Relaxed structures: Mg2ScZn

One point defect at a time was put into Mg2ScZn: Mg vacancy (next to 4 Mg and 4 Zn); Sc-on-Mg antisite (next to 4 Mg and 4 Zn); Mg vacancy (next to 4 Mg and 4 Sc). The perfect cell has 32 atoms. Its lattice was held, and the atoms relaxed.

Mg2ScZn (F-43m), relaxed in r2SCAN+D3(BJ):
{"group": "F-43m", "cell": {"a": 6.734}, "sites": [["Mg", "4b", 0, 0, 0.5], ["Mg", "4d", 0.25, 0.25, 0.75], ["Sc", "4a", 0, 0, 0], ["Zn", "4c", 0.25, 0.25, 0.25]]}

A neutral Mg vacancy (next to 4 Mg and 4 Zn) in Mg2ScZn (F-43m), 32-atom cell, relaxed in r2SCAN:
{"group": "F-43m", "cell": {"a": 13.584}, "sites": [["Mg", "4c", 0.25, 0.25, 0.25], ["Mg", "16e", 0.1201, 0.1201, 0.1201], ["Mg", "16e", 0.159, 0.159, 0.659], ["Mg", "24f", 0, 0, 0.2589], ["Sc", "4a", 0, 0, 0], ["Sc", "4b", 0, 0, 0.5], ["Sc", "24g", 0.0169, 0.25, 0.25], ["Zn", "16e", 0.1249, 0.1249, 0.8751], ["Zn", "16e", 0.1257, 0.1257, 0.3743]]}

A neutral Mg vacancy (next to 4 Mg and 4 Zn) in Mg2ScZn (F-43m), 32-atom cell, relaxed in PBEsol:
{"group": "F-43m", "cell": {"a": 13.495}, "sites": [["Mg", "4c", 0.25, 0.25, 0.25], ["Mg", "16e", 0.1202, 0.1202, 0.1202], ["Mg", "16e", 0.1593, 0.1593, 0.6593], ["Mg", "24f", 0, 0, 0.2597], ["Sc", "4a", 0, 0, 0], ["Sc", "4b", 0, 0, 0.5], ["Sc", "24g", 0.0162, 0.25, 0.25], ["Zn", "16e", 0.1246, 0.1246, 0.8754], ["Zn", "16e", 0.1258, 0.1258, 0.3742]]}

A neutral Mg vacancy (next to 4 Mg and 4 Zn) in Mg2ScZn (F-43m), 32-atom cell, relaxed in r2SCAN+D3(BJ):
{"group": "F-43m", "cell": {"a": 13.467}, "sites": [["Mg", "4c", 0.25, 0.25, 0.25], ["Mg", "16e", 0.1201, 0.1201, 0.1201], ["Mg", "16e", 0.1586, 0.1586, 0.6586], ["Mg", "24f", 0, 0, 0.259], ["Sc", "4a", 0, 0, 0], ["Sc", "4b", 0, 0, 0.5], ["Sc", "24g", 0.0167, 0.25, 0.25], ["Zn", "16e", 0.1249, 0.1249, 0.8751], ["Zn", "16e", 0.1256, 0.1256, 0.3744]]}

A neutral Sc-on-Mg antisite (next to 4 Mg and 4 Zn) in Mg2ScZn (F-43m), 32-atom cell, relaxed in r2SCAN:
{"group": "F-43m", "cell": {"a": 13.584}, "sites": [["Mg", "4c", 0.25, 0.25, 0.25], ["Mg", "16e", 0.1241, 0.1241, 0.6241], ["Mg", "16e", 0.1248, 0.1248, 0.1248], ["Mg", "24f", 0, 0, 0.2488], ["Sc", "4a", 0, 0, 0], ["Sc", "4b", 0, 0, 0.5], ["Sc", "4d", 0.25, 0.25, 0.75], ["Sc", "24g", 0.0012, 0.25, 0.75], ["Zn", "16e", 0.1244, 0.3756, 0.1244], ["Zn", "16e", 0.126, 0.126, 0.874]]}

A neutral Sc-on-Mg antisite (next to 4 Mg and 4 Zn) in Mg2ScZn (F-43m), 32-atom cell, relaxed in PBEsol:
{"group": "F-43m", "cell": {"a": 13.495}, "sites": [["Mg", "4c", 0.25, 0.25, 0.25], ["Mg", "16e", 0.1243, 0.3757, 0.8757], ["Mg", "16e", 0.1248, 0.1248, 0.1248], ["Mg", "24f", 0, 0, 0.2488], ["Sc", "4a", 0, 0, 0], ["Sc", "4b", 0, 0, 0.5], ["Sc", "4d", 0.25, 0.25, 0.75], ["Sc", "24g", 0.0012, 0.25, 0.75], ["Zn", "16e", 0.1244, 0.1244, 0.3756], ["Zn", "16e", 0.1262, 0.1262, 0.8738]]}

A neutral Sc-on-Mg antisite (next to 4 Mg and 4 Zn) in Mg2ScZn (F-43m), 32-atom cell, relaxed in r2SCAN+D3(BJ):
{"group": "F-43m", "cell": {"a": 13.467}, "sites": [["Mg", "4c", 0.25, 0.25, 0.25], ["Mg", "16e", 0.1239, 0.1239, 0.6239], ["Mg", "16e", 0.1247, 0.1247, 0.1247], ["Mg", "24f", 0, 0, 0.2488], ["Sc", "4a", 0, 0, 0], ["Sc", "4b", 0, 0, 0.5], ["Sc", "4d", 0.25, 0.25, 0.75], ["Sc", "24g", 0.001, 0.25, 0.75], ["Zn", "16e", 0.1244, 0.1244, 0.3756], ["Zn", "16e", 0.1257, 0.1257, 0.8743]]}

A neutral Mg vacancy (next to 4 Mg and 4 Sc) in Mg2ScZn (F-43m), 32-atom cell, relaxed in r2SCAN:
{"group": "F-43m", "cell": {"a": 13.584}, "sites": [["Mg", "4c", 0.25, 0.25, 0.25], ["Mg", "16e", 0.1217, 0.1217, 0.8783], ["Mg", "16e", 0.1275, 0.1275, 0.3725], ["Mg", "24f", 0, 0, 0.2644], ["Sc", "16e", 0.1213, 0.1213, 0.1213], ["Sc", "16e", 0.1481, 0.1481, 0.6481], ["Zn", "4a", 0, 0, 0], ["Zn", "4b", 0, 0, 0.5], ["Zn", "24g", 0.0048, 0.25, 0.25]]}

A neutral Mg vacancy (next to 4 Mg and 4 Sc) in Mg2ScZn (F-43m), 32-atom cell, relaxed in PBEsol:
{"group": "F-43m", "cell": {"a": 13.495}, "sites": [["Mg", "4c", 0.25, 0.25, 0.25], ["Mg", "16e", 0.1226, 0.1226, 0.8774], ["Mg", "16e", 0.1272, 0.1272, 0.3728], ["Mg", "24f", 0, 0, 0.263], ["Sc", "16e", 0.1216, 0.1216, 0.1216], ["Sc", "16e", 0.1468, 0.1468, 0.6468], ["Zn", "4a", 0, 0, 0], ["Zn", "4b", 0, 0, 0.5], ["Zn", "24g", 0.0045, 0.25, 0.25]]}

A neutral Mg vacancy (next to 4 Mg and 4 Sc) in Mg2ScZn (F-43m), 32-atom cell, relaxed in r2SCAN+D3(BJ):
{"group": "F-43m", "cell": {"a": 13.467}, "sites": [["Mg", "4c", 0.25, 0.25, 0.25], ["Mg", "16e", 0.122, 0.122, 0.878], ["Mg", "16e", 0.1272, 0.1272, 0.3728], ["Mg", "24f", 0, 0, 0.2641], ["Sc", "16e", 0.1213, 0.1213, 0.1213], ["Sc", "16e", 0.1475, 0.1475, 0.6475], ["Zn", "4a", 0, 0, 0], ["Zn", "4b", 0, 0, 0.5], ["Zn", "24g", 0.0049, 0.25, 0.25]]}
